Rb2MgSiTe4 (I-42m)

This crystal was built from K2MgGeS4 (I-42m) by replacing Ge by Si, then replacing K by Rb, then replacing S by Te.

We optimised the atoms and lattice with plane-wave HSE06 in our DFT code, keeping the symmetry. For comparison we relaxed it with r2SCAN (our DFT code) and the machine-learned potential MACE-MPA-0.

Computing times, on virtual CPUs of a shared AMD EPYC server
Method | k-points | One run
HSE06 (our DFT code) | 5×5×5 | 64 s on 4 CPUs
r2SCAN (our DFT code) | 5×5×5 | 57 s on 1 CPU
TASK (VASP) | 5×5×5 | not given
mBJ (VASP) | 5×5×5 | not given
DD-RSH-CAM (our DFT code) | 3×3×3 | 90 s on 1 CPU
MACE-MPA-0 | n/a | under 1 s on 1 CPU
One run is the wall time to compute the 8-atom cell from scratch, at fixed geometry with those k-points, plus any analysis of its bands, orbitals and charges, which differs between methods. One run of DD-RSH-CAM (our DFT code) leaves out the run for its permittivity.

Spin-orbit coupling is left out of the properties listed below, though the crystal holds Te.

The crystal is tetragonal (I-42m). Its primitive cell in JSON:
{"lattice_angstrom": [[-4.4608, 4.4608, 3.5986], [4.4608, -4.4608, 3.5986], [4.4608, 4.4608, -3.5986]], "species": ["Mg", "Te", "Te", "Te", "Te", "Rb", "Rb", "Si"], "fractional": [[0.0, 0.0, 0.0], [0.4381, 0.1237, 0.0], [0.8763, 0.8763, 0.3144], [0.1237, 0.4381, 0.0], [0.5619, 0.5619, 0.6856], [0.0, 0.5, 0.5], [0.5, 0.0, 0.5], [0.5, 0.5, 0.0]]}

Property | HSE06 | r2SCAN | MACE-MPA-0
Band gap (eV) | 2.29 | 1.81 | n/a
Formation energy (eV/atom) | −0.842 | −0.890 | −0.724
Volume per atom (Å³) | 35.80 | 35.53 | 36.94
Harmonic-mean electron mass (m_e) | n/a | 0.450 | n/a
Highest TO phonon at Γ (cm⁻¹) | 363 | 351 | 339

BLYP in the program VASP disagrees on the volume per atom, giving 40.06 Å³.

At 0 K, HSE06 finds no imaginary vibration at the zone centre, though MACE-MPA-0 finds almost no stiffness against one strain.